Relaxed structures: Ti3Co3Ge2Si

Biaxial strain was applied to Ti3Co3Ge2Si in the (10-10) plane. Positive strain is tensile. The atoms and the rest of the lattice relaxed, so that the only stress is the imposed one.

Ti3Co3Ge2Si (P-6), -1.5% biaxial strain in the (10-10) plane, relaxed in PBEsol (GPAW):
{"group": "Pm", "cell": {"a": 5.949, "b": 3.673, "c": 6.08, "beta": 119.29}, "sites": [["Co", "1a", 0.2465, 0, 0.2418], ["Co", "1a", 0.757, 0, 0.0092], ["Co", "1a", 0.9867, 0, 0.7491], ["Ge", "1a", 0.3328, 0, 0.6672], ["Ge", "1b", 0.9998, 0.5, 0.9992], ["Si", "1a", 0.6663, 0, 0.3337], ["Ti", "1b", 0.4416, 0.5, 0.0066], ["Ti", "1b", 0.5721, 0.5, 0.564], ["Ti", "1b", 0.9971, 0.5, 0.4291]]}

Ti3Co3Ge2Si (P-6), -0.75% biaxial strain in the (10-10) plane, relaxed in PBEsol (GPAW):
{"group": "Pm", "cell": {"a": 5.995, "b": 3.701, "c": 6.059, "beta": 119.65}, "sites": [["Co", "1a", 0.2477, 0, 0.2408], ["Co", "1a", 0.7585, 0, 0.0091], ["Co", "1a", 0.989, 0, 0.7501], ["Ge", "1a", 0.3331, 0, 0.6669], ["Ge", "1b", 0.9999, 0.5, 0.9996], ["Si", "1a", 0.6665, 0, 0.3336], ["Ti", "1b", 0.4404, 0.5, 0.0062], ["Ti", "1b", 0.5693, 0.5, 0.5624], ["Ti", "1b", 0.9956, 0.5, 0.4312]]}

Ti3Co3Ge2Si (P-6), +0.75% biaxial strain in the (10-10) plane, relaxed in PBEsol (GPAW):
{"group": "Pm", "cell": {"a": 6.022, "b": 3.757, "c": 6.022, "beta": 119.31}, "sites": [["Co", "1a", 0.2475, 0, 0.2386], ["Co", "1a", 0.7587, 0, 0.0071], ["Co", "1a", 0.9889, 0, 0.7496], ["Ge", "1a", 0.3329, 0, 0.6665], ["Ge", "1b", 0.0002, 0.5, 0.9998], ["Si", "1a", 0.6663, 0, 0.3333], ["Ti", "1b", 0.4427, 0.5, 0.0073], ["Ti", "1b", 0.5673, 0.5, 0.5619], ["Ti", "1b", 0.9952, 0.5, 0.436]]}

Ti3Co3Ge2Si (P-6), +1.5% biaxial strain in the (10-10) plane, relaxed in PBEsol (GPAW):
{"group": "Pm", "cell": {"a": 6.006, "b": 3.785, "c": 6.006, "beta": 118.62}, "sites": [["Co", "1a", 0.2461, 0, 0.2373], ["Co", "1a", 0.7575, 0, 0.0053], ["Co", "1a", 0.9869, 0, 0.7481], ["Ge", "1a", 0.3326, 0, 0.6663], ["Ge", "1b", 0.0003, 0.5, 0.9995], ["Si", "1a", 0.666, 0, 0.3332], ["Ti", "1b", 0.4463, 0.5, 0.0089], ["Ti", "1b", 0.568, 0.5, 0.5629], ["Ti", "1b", 0.9963, 0.5, 0.4386]]}

Ti3Co3Ge2Si (P-6), +1.5% biaxial strain in the (10-10) plane, other dimensions held, relaxed in PBEsol (GPAW):
{"group": "Pm", "cell": {"a": 6.063, "b": 3.785, "c": 6.063, "beta": 119.26}, "sites": [["Co", "1a", 0.2477, 0, 0.2386], ["Co", "1a", 0.7586, 0, 0.0071], ["Co", "1a", 0.9885, 0, 0.7492], ["Ge", "1a", 0.3328, 0, 0.6664], ["Ge", "1b", 0.0002, 0.5, 0.9998], ["Si", "1a", 0.6663, 0, 0.3332], ["Ti", "1b", 0.4436, 0.5, 0.0077], ["Ti", "1b", 0.5672, 0.5, 0.5615], ["Ti", "1b", 0.9951, 0.5, 0.4365]]}
